Tetragonal AgCuMg2 from first principles

AgCuMg2 was derived from AgCuZn2 (P4/mmm; itself made from CuZn by substitution) by replacing Zn by Mg.

Method
Structure relaxed by PBE in the program VASP.

Computing times, on virtual CPUs of a shared server
Method | k-points | One run
PBE (VASP) | 12×12×6 | 97 s on 1 CPU
One run is the wall time to compute the 4-atom cell from scratch, at fixed geometry with those k-points, plus any analysis of its bands, orbitals and charges, which differs between methods.

The density of states is a broadened average over interpolated bands, and can be 20% or more from the value at the Fermi level itself. The Fermi velocity is from interpolated bands, which at times puts it 10 to 20% too low.

Structure
The crystal is tetragonal (P4/mmm). Its primitive cell in fractional coordinates:
a, b, c = 3.232, 3.232, 6.557 Å; α, β, γ = 90°, 90°, 90°
Cu 0 0 0.5
Mg 0.5 0.5 0.2662
Mg 0.5 0.5 0.7338
Ag 0 0 0

Properties
Formation energy (eV/atom): PBE gives −0.169
Volume per atom (Å³): PBE gives 17.13
Density of states at E_F (states/eV per atom): PBE gives 0.29
Highest phonon at Γ (cm⁻¹): PBE gives 260
Mean Fermi velocity (10⁵ m/s): PBE gives 11.2

It has no band gap in PBE. The machine-learned potential SevenNet-0 has no result, as it relaxes the parent to another structure.

Stability
At 0 K, PBE finds no imaginary vibration at the zone centre.